NaTiSeTe (P3m1)

This crystal was derived from LiTiSeTe (P3m1; itself made from LiTiSe2 by substitution) by replacing Li by Na.

PBEsol: plane-wave DFT (GPAW), gave the structure
PET-OMat-S: machine-learned potential, relaxed for itself
MS2: meta-GGA DFT (GPAW), at the PBEsol geometry

Computing times, on virtual CPUs of a shared server
Method | k-points | One run
PBEsol (GPAW) | 11×11×5 | 1.7 min on 2 CPUs
MS2 (GPAW) | 11×11×5 | 4.8 min on 4 CPUs
PET-OMat-S | n/a | under 1 s on 1 CPU
One run is the wall time to compute the 4-atom cell from scratch, at fixed geometry with those k-points, plus any analysis of its bands, orbitals and charges, which differs between methods.

The density of states is a broadened average over interpolated bands, and can be 20% or more from the value at the Fermi level itself. The Fermi velocity is from interpolated bands, which at times puts it 10 to 20% too low. Bulk NaTiSeTe was computed with parallel spins. At its relaxed geometry under PBEsol, one antiparallel start ends within 15 meV per magnetic atom, so the true order is left open.

Formation energy (eV/atom): PBEsol gives −0.981, PET-OMat-S gives −0.975
Spin moment per atom (μB): PBEsol gives 0.16, MS2 gives 0.24
Volume per atom (Å³): PBEsol gives 22.79, PET-OMat-S gives 24.18
Bulk modulus (GPa): PET-OMat-S gives 39
Density of states at E_F (states/eV per atom): PBEsol gives 0.54, MS2 gives 0.32
Mean Fermi velocity (10⁵ m/s): PBEsol gives 2.7, MS2 gives 2.2

It has no band gap in PBEsol, and the states at the Fermi level are mainly Ti d.

At 0 K, PET-OMat-S finds no imaginary vibration in a supercell of 16 atoms.

The crystal is trigonal (P3m1). Its primitive cell in extended XYZ format, in Å:
4
Lattice="1.8814 0 3.2587 1.8814 0 -3.2587 0 7.4348 0" pbc="T T T"
Na 0 3.566 0
Ti 0 0.14 0
Se 1.881 1.587 -1.086
Te 1.881 5.859 1.086